Relaxed structures: LuTaO4

Biaxial strain was applied to LuTaO4 in the (001) plane. Positive strain is tensile. The atoms and the rest of the lattice relaxed, so that the only stress is the imposed one.

LuTaO4 (C2/c), relaxed in r2SCAN+SOC:
{"group": "C2/c", "cell": {"a": 6.914, "b": 10.828, "c": 5.022, "beta": 131.04}, "sites": [["Lu", "4e", 0, 0.1314, 0.25], ["O", "8f", 0.1612, 0.2888, 0.6607], ["O", "8f", 0.2461, 0.4683, 0.2174], ["Ta", "4e", 0, 0.3967, 0.75]]}

LuTaO4 (C2/c), -0.8% biaxial strain in the (001) plane, relaxed in r2SCAN:
{"group": "C2/c", "cell": {"a": 6.862, "b": 10.745, "c": 5.025, "beta": 130.58}, "sites": [["Lu", "4e", 0, 0.1315, 0.75], ["O", "8f", 0.16, 0.2878, 0.1596], ["O", "8f", 0.2456, 0.4685, 0.7182], ["Ta", "4e", 0, 0.3979, 0.25]]}

LuTaO4 (C2/c), -0.8% biaxial strain in the (001) plane, relaxed in PBEsol:
{"group": "C2/c", "cell": {"a": 6.823, "b": 10.697, "c": 5.013, "beta": 130.44}, "sites": [["Lu", "4e", 0, 0.132, 0.25], ["O", "8f", 0.1595, 0.2869, 0.6587], ["O", "8f", 0.2459, 0.4691, 0.2207], ["Ta", "4e", 0, 0.3988, 0.75]]}

LuTaO4 (C2/c), -0.8% biaxial strain in the (001) plane, relaxed in r2SCAN+SOC:
{"group": "C2/c", "cell": {"a": 6.859, "b": 10.741, "c": 5.023, "beta": 130.58}, "sites": [["Lu", "4e", 0, 0.1316, 0.25], ["O", "8f", 0.16, 0.2879, 0.6595], ["O", "8f", 0.2456, 0.4684, 0.2183], ["Ta", "4e", 0, 0.3979, 0.75]]}

LuTaO4 (C2/c), -1.6% biaxial strain in the (001) plane, relaxed in r2SCAN:
{"group": "C2/c", "cell": {"a": 6.807, "b": 10.658, "c": 5.028, "beta": 130.12}, "sites": [["Lu", "4e", 0, 0.1316, 0.25], ["O", "8f", 0.1588, 0.2868, 0.6584], ["O", "8f", 0.2453, 0.4685, 0.2188], ["Ta", "4e", 0, 0.3989, 0.75]]}

LuTaO4 (C2/c), -1.6% biaxial strain in the (001) plane, relaxed in PBEsol:
{"group": "C2/c", "cell": {"a": 6.768, "b": 10.611, "c": 5.017, "beta": 130.0}, "sites": [["Lu", "4e", 0, 0.132, 0.75], ["O", "8f", 0.1582, 0.2859, 0.1573], ["O", "8f", 0.2458, 0.4691, 0.721], ["Ta", "4e", 0, 0.3998, 0.25]]}

LuTaO4 (C2/c), -1.6% biaxial strain in the (001) plane, relaxed in r2SCAN+SOC:
{"group": "C2/c", "cell": {"a": 6.804, "b": 10.655, "c": 5.026, "beta": 130.12}, "sites": [["Lu", "4e", 0, 0.1317, 0.75], ["O", "8f", 0.1588, 0.2868, 0.1583], ["O", "8f", 0.2453, 0.4685, 0.7188], ["Ta", "4e", 0, 0.399, 0.25]]}

LuTaO4 (C2/c), -2.4% biaxial strain in the (001) plane, relaxed in r2SCAN:
{"group": "C2/c", "cell": {"a": 6.751, "b": 10.571, "c": 5.032, "beta": 129.67}, "sites": [["Lu", "4e", 0, 0.1318, 0.75], ["O", "8f", 0.1575, 0.2858, 0.157], ["O", "8f", 0.2452, 0.4685, 0.7191], ["Ta", "4e", 0, 0.4, 0.25]]}

LuTaO4 (C2/c), -2.4% biaxial strain in the (001) plane, relaxed in PBEsol:
{"group": "C2/c", "cell": {"a": 6.713, "b": 10.524, "c": 5.023, "beta": 129.55}, "sites": [["Lu", "4e", 0, 0.1322, 0.75], ["O", "8f", 0.1568, 0.2848, 0.1557], ["O", "8f", 0.2457, 0.4689, 0.7211], ["Ta", "4e", 0, 0.4008, 0.25]]}

LuTaO4 (C2/c), -2.4% biaxial strain in the (001) plane, relaxed in r2SCAN+SOC:
{"group": "C2/c", "cell": {"a": 6.748, "b": 10.568, "c": 5.03, "beta": 129.67}, "sites": [["Lu", "4e", 0, 0.1318, 0.75], ["O", "8f", 0.1575, 0.2858, 0.1569], ["O", "8f", 0.2452, 0.4684, 0.7191], ["Ta", "4e", 0, 0.4, 0.25]]}

LuTaO4 (C2/c), -2.4% biaxial strain in the (001) plane, other dimensions held, relaxed in r2SCAN:
{"group": "C2/c", "cell": {"a": 6.751, "b": 10.571, "c": 4.973, "beta": 130.34}, "sites": [["Lu", "4e", 0, 0.1313, 0.25], ["O", "8f", 0.1622, 0.2848, 0.6625], ["O", "8f", 0.2457, 0.4692, 0.2209], ["Ta", "4e", 0, 0.3977, 0.75]]}

LuTaO4 (C2/c), -2.4% biaxial strain in the (001) plane, other dimensions held, relaxed in PBEsol:
{"group": "C2/c", "cell": {"a": 6.713, "b": 10.524, "c": 4.959, "beta": 130.21}, "sites": [["Lu", "4e", 0, 0.1315, 0.75], ["O", "8f", 0.1623, 0.2837, 0.1622], ["O", "8f", 0.2461, 0.4697, 0.7229], ["Ta", "4e", 0, 0.3984, 0.25]]}

LuTaO4 (C2/c), -2.4% biaxial strain in the (001) plane, other dimensions held, relaxed in r2SCAN+SOC:
{"group": "C2/c", "cell": {"a": 6.748, "b": 10.568, "c": 4.971, "beta": 130.35}, "sites": [["Lu", "4e", 0, 0.1313, 0.75], ["O", "8f", 0.1622, 0.2849, 0.1624], ["O", "8f", 0.2457, 0.4691, 0.7209], ["Ta", "4e", 0, 0.3977, 0.25]]}
